V2Ta3Si4 (P21/c)

This crystal was derived from Hf2Ta3Si4 (P21/c) by replacing Hf by V.

Method
The geometry is from r2SCAN (our DFT code, 500 eV cutoff) under symmetry constraints. Single-point runs followed with the hybrid HSE06 (our DFT code) and the hybrid HSE12+SOC (our DFT code). Values from PBEsol (our DFT code) follow a separate relaxation.

Computing times, on virtual CPUs of a shared AMD EPYC server
Method | k-points | One run
r2SCAN (our DFT code) | 5×5×5 | 1.9 min on 1 CPU
r2SCAN (VASP) | 5×5×5 | not given
PBEsol (our DFT code) | 5×5×5 | 1.8 min on 1 CPU
r2SCAN+SOC (our DFT code) | 5×5×5 | 3 min on 4 CPUs
HSE06 (our DFT code) | 5×5×5 | 71 s on 8 CPUs
HSE12+SOC (our DFT code) | 5×5×5 | 6.5 min on 16 CPUs
One run is the wall time to compute the 18-atom cell from scratch, at fixed geometry with those k-points, plus any analysis of its bands, orbitals and charges, which differs between methods.

An atom moved by 1.0 Å as the cell relaxed, so its bonds may not be those that it was built with. The cell's proportions changed by 38% as it relaxed. HSE06 tends to make a metal's bands too wide and its moments too large, so a GGA is often nearer to measurement. HSE12+SOC tends to make a metal's bands too wide and its moments too large, so a GGA is often nearer to measurement. HSE12 is a refit of the screened hybrid HSE06, with more exact exchange. The density of states is a broadened average over interpolated bands, and can be 20% or more from the value at the Fermi level itself.

Structure
The crystal is monoclinic (P21/c). Its primitive cell in POSCAR format:
V2Ta3Si4
1.0
7.3975 0 -0.7812
0 6.5549 0
-3.1119 0 5.6867
Si V Ta
8 4 6
Direct
0.9945 0.6272 0.1228
0.0055 0.3728 0.8772
0.0055 0.1272 0.3772
0.9945 0.8728 0.6228
0.4301 0.9583 0.2806
0.5699 0.0417 0.7194
0.5699 0.4583 0.2194
0.4301 0.5417 0.7806
0.2499 0.6741 0.9937
0.7501 0.3259 0.0063
0.7501 0.1741 0.5063
0.2499 0.8259 0.4937
0 0.5 0.5
0 0 0
0.3116 0.17 0.8686
0.6884 0.83 0.1314
0.6884 0.67 0.6314
0.3116 0.33 0.3686

Properties
Method | Formation energy (eV/atom) | Volume per atom (Å³) | Density of states within 0.4 eV of E_F (states/eV per atom)
r2SCAN | −0.569 | 14.43 | 0.60
HSE06 | n/a | n/a | 0.47
PBEsol | −0.601 | 14.29 | 0.65
HSE12+SOC | n/a | n/a | 0.43

It has no band gap in r2SCAN, and the states at the Fermi level are mainly V d and Ta d. It has none in HSE06 or HSE12+SOC either.

Stability
At 0 K, the machine-learned potential PET-OMat-S finds no imaginary vibration in a supercell of 72 atoms.